Relaxed structures: In2AlAs2Sb

In In2AlAs2Sb at 3 GPa, every Sb atom was replaced by P or Bi. Each began in the structure of In2AlAs2Sb, and the atoms and the lattice relaxed at 3 GPa within its symmetry.

In2AlAs2P (P3m1), at 3 GPa, relaxed in r2SCAN (VASP):
{"group": "P3m1", "cell": {"a": 4.111, "c": 10.077}, "sites": [["Al", "1a", 0, 0, 0.0886], ["As", "1b", "1/3", "2/3", 0.0169], ["As", "1c", "2/3", "1/3", 0.6618], ["In", "1b", "1/3", "2/3", 0.758], ["In", "1c", "2/3", "1/3", 0.4046], ["P", "1a", 0, 0, 0.3201]]}

In2AlAs2P (P3m1), at 3 GPa, relaxed in PBEsol (VASP):
{"group": "P3m1", "cell": {"a": 4.101, "c": 10.04}, "sites": [["Al", "1a", 0, 0, 0.0884], ["As", "1b", "1/3", "2/3", 0.0168], ["As", "1c", "2/3", "1/3", 0.6617], ["In", "1b", "1/3", "2/3", 0.7579], ["In", "1c", "2/3", "1/3", 0.4043], ["P", "1a", 0, 0, 0.3208]]}

In2AlAs2P (P3m1), at 3 GPa, relaxed in LDA (CP2K):
{"group": "P3m1", "cell": {"a": 4.073, "c": 9.976}, "sites": [["Al", "1a", 0, 0, 0.0881], ["As", "1b", "1/3", "2/3", 0.0171], ["As", "1c", "2/3", "1/3", 0.6619], ["In", "1b", "1/3", "2/3", 0.7581], ["In", "1c", "2/3", "1/3", 0.4046], ["P", "1a", 0, 0, 0.3202]]}

In2AlAs2Bi (P3m1), at 3 GPa, relaxed in r2SCAN (VASP):
{"group": "P3m1", "cell": {"a": 4.273, "c": 10.655}, "sites": [["Al", "1a", 0, 0, 0.0636], ["As", "1b", "1/3", "2/3", 0.004], ["As", "1c", "2/3", "1/3", 0.6761], ["Bi", "1a", 0, 0, 0.3156], ["In", "1b", "1/3", "2/3", 0.757], ["In", "1c", "2/3", "1/3", 0.4336]]}

In2AlAs2Bi (P3m1), at 3 GPa, relaxed in PBEsol (VASP):
{"group": "P3m1", "cell": {"a": 4.25, "c": 10.655}, "sites": [["Al", "1a", 0, 0, 0.0621], ["As", "1b", "1/3", "2/3", 0.0039], ["As", "1c", "2/3", "1/3", 0.6766], ["Bi", "1a", 0, 0, 0.3146], ["In", "1b", "1/3", "2/3", 0.7577], ["In", "1c", "2/3", "1/3", 0.4351]]}

In2AlAs2Bi (P3m1), at 3 GPa, relaxed in LDA (CP2K):
{"group": "P3m1", "cell": {"a": 4.229, "c": 10.526}, "sites": [["Al", "1a", 0, 0, 0.0633], ["As", "1b", "1/3", "2/3", 0.0046], ["As", "1c", "2/3", "1/3", 0.676], ["Bi", "1a", 0, 0, 0.3159], ["In", "1b", "1/3", "2/3", 0.7571], ["In", "1c", "2/3", "1/3", 0.433]]}
